Crystal record: Ti2WCN2 (Imm2)

Ti2WCN2 was modelled from Ti2HfCN2 (Imm2; itself made from TiN by substitution) by replacing Hf by W.

The geometry is from PBEsol (VASP, 520 eV cutoff) under symmetry constraints. Values from the machine-learned potential PET-OMAD-S follow a separate relaxation.

Computing times, on virtual CPUs of a shared server
Method | k-points | One run
PBEsol (VASP) | 12×12×12 | not given
MS2 (GPAW) | 12×12×12 | 11 min on 8 CPUs
PET-OMAD-S | n/a | under 1 s on 1 CPU
One run is the wall time to compute the 6-atom cell from scratch, at fixed geometry with those k-points, plus any analysis of its bands, orbitals and charges, which differs between methods.

The density of states is a broadened average over interpolated bands, and can be 20% or more from the value at the Fermi level itself. The formation energy's elemental references include diamond-cubic C.

The crystal is orthorhombic, Imm2 (No. 44), with a = 3.015 Å, b = 4.240 Å, c = 9.101 Å. Its sites are C 2b (1/2, 0, 0.171); N 2b (1/2, 0, 0.497), 2b (0, 1/2, 0.332); Ti 2a (0, 0, 0.663), 2a (0, 0, 0.326); W 2a (0, 0, 0.011).

Formation energy (eV/atom): PBEsol gives −1.162, PET-OMAD-S gives −1.168
Volume per atom (Å³): PBEsol gives 9.69, PET-OMAD-S gives 9.68
Bulk modulus (GPa): PET-OMAD-S gives 282
Density of states at E_F (states/eV per atom): PBEsol gives 0.40

It has no band gap in PBEsol, and the states at the Fermi level are mainly Ti d and W d.

At 0 K, PET-OMAD-S finds it unstable, with imaginary vibration in a supercell of 48 atoms (down to 98i cm⁻¹).